Crystal record: MnAu7 (I4/mmm)

This crystal was modelled from MnPt7 (Fm-3m) by replacing Pt by Au.

PBEsol: plane-wave DFT (our DFT code), gave the structure
r2SCAN: meta-GGA DFT (our DFT code), relaxed for itself
r2SCAN-L: meta-GGA DFT (VASP), relaxed for itself

Computing times, on virtual CPUs of a shared AMD EPYC server
Method | k-points | One run
PBEsol (our DFT code) | 6×6×5 | 1.7 min on 2 CPUs
r2SCAN (our DFT code) | 6×6×5 | 85 s on 2 CPUs
r2SCAN-L (VASP) | 6×6×5 | not given
PBEsol+DMFT (w2dynamics) | 8×8×8 | not given
One run is the wall time to compute the 16-atom cell from scratch, at fixed geometry with those k-points, plus any analysis of its bands, orbitals and charges, which differs between methods. DMFT's k-points and times are for primitive cells, which can have fewer atoms, and one run covers its bands and all the iterations of its loop.

PBEsol: This metal's shear constants change too much with the k-mesh or smearing to give. The formation energy's elemental references include antiferromagnetic fcc Mn. r2SCAN-L is an orbital-free form of r2SCAN, which takes the density's Laplacian in place of the kinetic energy density. The density of states is a broadened average over interpolated bands, and can be 20% or more from the value at the Fermi level itself. Bulk MnAu7 was computed with one antiparallel order, which can lower its symmetry. At its relaxed geometry under PBEsol, the parallel order ends about 45 meV per magnetic atom higher, and no other order was tried.

data_MnAu7
_symmetry_space_group_name_H-M 'I4/mmm'
_symmetry_Int_Tables_number 139
_cell_length_a 5.768
_cell_length_b 5.768
_cell_length_c 8.065
_cell_angle_alpha 90
_cell_angle_beta 90
_cell_angle_gamma 90
loop_
_atom_site_label
_atom_site_fract_x
_atom_site_fract_y
_atom_site_fract_z
Mn1 0 0 0
Au1 0 0 0.5
Au2 0 0.5 0
Au3 0.25 0.25 0.25

Property | Method and value
Formation energy (eV/atom) | PBEsol gives 0.013, r2SCAN gives −0.089, r2SCAN-L gives −0.026
Volume per atom (Å³) | PBEsol gives 16.77, r2SCAN gives 17.34, r2SCAN-L gives 17.77
Bulk modulus (GPa) | PBEsol gives 165
Density of states within 0.4 eV of E_F (states/eV per atom) | PBEsol gives 0.40, r2SCAN gives 0.32, r2SCAN-L gives 0.37

It has no band gap in PBEsol. The hybrid HSE06 in our DFT code has no result, as its electronic state failed the program's own checks. Dynamical mean-field theory (PBEsol+DMFT in w2dynamics; U = 6 eV and J = 0.76 eV on Mn d) describes the paramagnet at 600 K. Such results depend on U and J. The paramagnet is a metal whose carriers scatter strongly off the large moments of Mn, so no mass enhancement is given. It has unscreened d moments of up to 3.9 μB.

At 0 K, PBEsol finds no imaginary vibration at the zone centre. The machine-learned potential MACE-MPA-0 relaxes the crystal into a higher symmetry, or very nearly so.